Relaxed structures: BaAuNiSn2

The outermost plane of Sn on both faces of a (100) film of BaAuNiSn2 was replaced by Si, Ge or In. The film has 20 atoms in its cell. They relaxed, at the in-plane lattice that an earlier step gave it.

A (100) film of BaAuNiSn2, about 9 Å thick (on the ordered crystal's own axes), relaxed in PBEsol:
20
Lattice="4.6873 0 0 0 10.5112 0 0 0 20.0308" pbc="T T F"
Sn 2.344 8.98 6.258
Ba 2.344 2.569 6.425
Sn 0 5.399 6.499
Ni 2.344 6.476 6.717
Au 0 10.409 6.661
Au 2.344 10.486 8.72
Ni 0 4.077 8.81
Ba 0 7.958 8.81
Sn 0 1.547 8.895
Sn 2.344 5.214 8.895
Sn 0 5.297 11.135
Sn 2.344 8.964 11.136
Ba 2.344 2.553 11.221
Ni 2.344 6.434 11.221
Au 0 0.025 11.311
Ni 0 4.035 13.314
Au 2.344 0.102 13.37
Sn 2.344 5.112 13.532
Ba 0 7.943 13.605
Sn 0 1.532 13.773

A (100) film of BaAuNiSn2, about 9 Å thick (on the ordered crystal's own axes), relaxed in r2SCAN:
20
Lattice="4.6873 0 0 0 10.5112 0 0 0 20.0308" pbc="T T F"
Sn 2.344 8.949 6.113
Ba 2.344 2.556 6.307
Sn 0 5.401 6.448
Au 0 10.387 6.572
Ni 2.344 6.469 6.688
Au 2.344 10.492 8.616
Ni 0 4.071 8.797
Ba 0 7.988 8.81
Sn 0 1.526 8.856
Sn 2.344 5.218 8.879
Ba 2.344 2.524 11.221
Sn 0 5.293 11.152
Ni 2.344 6.44 11.234
Sn 2.344 8.986 11.175
Au 0 0.019 11.415
Ni 0 4.042 13.343
Au 2.344 0.124 13.459
Sn 2.344 5.11 13.583
Ba 0 7.956 13.723
Sn 0 1.562 13.918

A (100) film of BaAuNiSn2, about 9 Å thick (on the ordered crystal's own axes), with Si for the outermost Sn, relaxed in PBEsol:
20
Lattice="4.6873 0 0 0 10.5112 0 0 0 20.517" pbc="T T F"
Ba 2.344 2.596 6.712
Sn 0 5.472 6.78
Si 2.344 9.056 6.931
Au 0 10.106 6.877
Ni 2.344 6.777 7.005
Ni 0 4.08 9.027
Au 2.344 10.484 8.971
Sn 0 1.513 9.09
Sn 2.344 5.267 9.098
Ba 0 7.928 9.146
Ba 2.344 2.583 11.371
Sn 0 5.244 11.419
Sn 2.344 8.999 11.427
Au 0 0.027 11.546
Ni 2.344 6.431 11.49
Ni 0 3.734 13.512
Au 2.344 0.405 13.64
Si 0 1.455 13.586
Sn 2.344 5.04 13.737
Ba 0 7.915 13.805

A (100) film of BaAuNiSn2, about 9 Å thick (on the ordered crystal's own axes), with Si for the outermost Sn, relaxed in r2SCAN:
20
Lattice="4.6873 0 0 0 10.5112 0 0 0 20.517" pbc="T T F"
Ba 2.344 2.528 6.572
Sn 0 5.446 6.742
Au 0 10.082 6.695
Si 2.344 9.099 6.825
Ni 2.344 6.802 6.963
Au 2.344 10.487 8.928
Sn 0 1.512 9.048
Ni 0 4.081 9.032
Sn 2.344 5.264 9.062
Ba 0 7.966 9.119
Ba 2.344 2.545 11.398
Sn 0 5.247 11.455
Ni 2.344 6.431 11.485
Sn 2.344 8.999 11.469
Au 0 0.024 11.589
Ni 0 3.709 13.554
Si 0 1.412 13.692
Au 2.344 0.429 13.822
Sn 2.344 5.065 13.775
Ba 0 7.983 13.945

A (100) film of BaAuNiSn2, about 9 Å thick (on the ordered crystal's own axes), with Ge for the outermost Sn, relaxed in PBEsol:
20
Lattice="4.6873 0 0 0 10.5112 0 0 0 20.517" pbc="T T F"
Ba 2.344 2.572 6.684
Sn 0 5.44 6.773
Ge 2.344 9.051 6.83
Au 0 10.258 6.892
Ni 2.344 6.689 6.998
Ni 0 4.086 9.044
Au 2.344 10.504 9.029
Sn 0 1.543 9.09
Sn 2.344 5.242 9.107
Ba 0 7.946 9.092
Ba 2.344 2.565 11.425
Sn 0 5.269 11.41
Sn 2.344 8.968 11.427
Au 0 0.007 11.488
Ni 2.344 6.425 11.473
Ni 0 3.822 13.518
Au 2.344 0.253 13.625
Ge 0 1.46 13.687
Sn 2.344 5.071 13.744
Ba 0 7.939 13.833

A (100) film of BaAuNiSn2, about 9 Å thick (on the ordered crystal's own axes), with Ge for the outermost Sn, relaxed in r2SCAN:
20
Lattice="4.6873 0 0 0 10.5112 0 0 0 20.517" pbc="T T F"
Ba 2.344 2.532 6.541
Sn 0 5.432 6.733
Au 0 10.268 6.743
Ge 2.344 9.104 6.75
Ni 2.344 6.727 6.967
Au 2.344 -0.001 9.041
Sn 0 1.547 9.016
Ni 0 4.092 9.039
Sn 2.344 5.247 9.075
Ba 0 7.98 9.077
Ba 2.344 2.531 11.44
Sn 0 5.264 11.442
Au 0 0.001 11.476
Ni 2.344 6.419 11.478
Sn 2.344 8.965 11.501
Ni 0 3.784 13.55
Au 2.344 0.243 13.774
Ge 0 1.407 13.767
Sn 2.344 5.079 13.784
Ba 0 7.979 13.976

A (100) film of BaAuNiSn2, about 9 Å thick (on the ordered crystal's own axes), with In for the outermost Sn, relaxed in PBEsol:
20
Lattice="4.6873 0 0 0 10.5112 0 0 0 20.517" pbc="T T F"
In 2.344 8.95 6.549
Ba 2.344 2.563 6.681
Sn 0 5.354 6.726
Ni 2.344 6.381 6.924
Au 0 10.456 6.938
Ba 0 7.945 8.995
Au 2.344 0.037 9.087
Sn 0 1.607 9.15
Ni 0 4.106 9.05
Sn 2.344 5.215 9.144
Sn 0 5.296 11.373
Sn 2.344 8.904 11.367
Au 0 10.474 11.43
Ba 2.344 2.566 11.521
Ni 2.344 6.405 11.467
Au 2.344 0.055 13.579
Ni 0 4.13 13.593
Sn 2.344 5.157 13.791
Ba 0 7.948 13.836
In 0 1.562 13.968

A (100) film of BaAuNiSn2, about 9 Å thick (on the ordered crystal's own axes), with In for the outermost Sn, relaxed in r2SCAN:
20
Lattice="4.6873 0 0 0 10.5112 0 0 0 20.517" pbc="T T F"
In 2.344 8.933 6.394
Ba 2.344 2.553 6.542
Sn 0 5.374 6.674
Au 0 10.449 6.762
Ni 2.344 6.381 6.905
Sn 0 1.591 9.032
Ni 0 4.104 9.037
Ba 0 7.992 8.987
Au 2.344 0.049 9.143
Sn 2.344 5.218 9.134
Sn 0 5.293 11.383
Au 0 10.462 11.374
Ba 2.344 2.519 11.53
Ni 2.344 6.407 11.48
Sn 2.344 8.92 11.485
Ni 0 4.13 13.612
Au 2.344 0.062 13.755
Sn 2.344 5.137 13.843
Ba 0 7.958 13.975
In 0 1.578 14.123
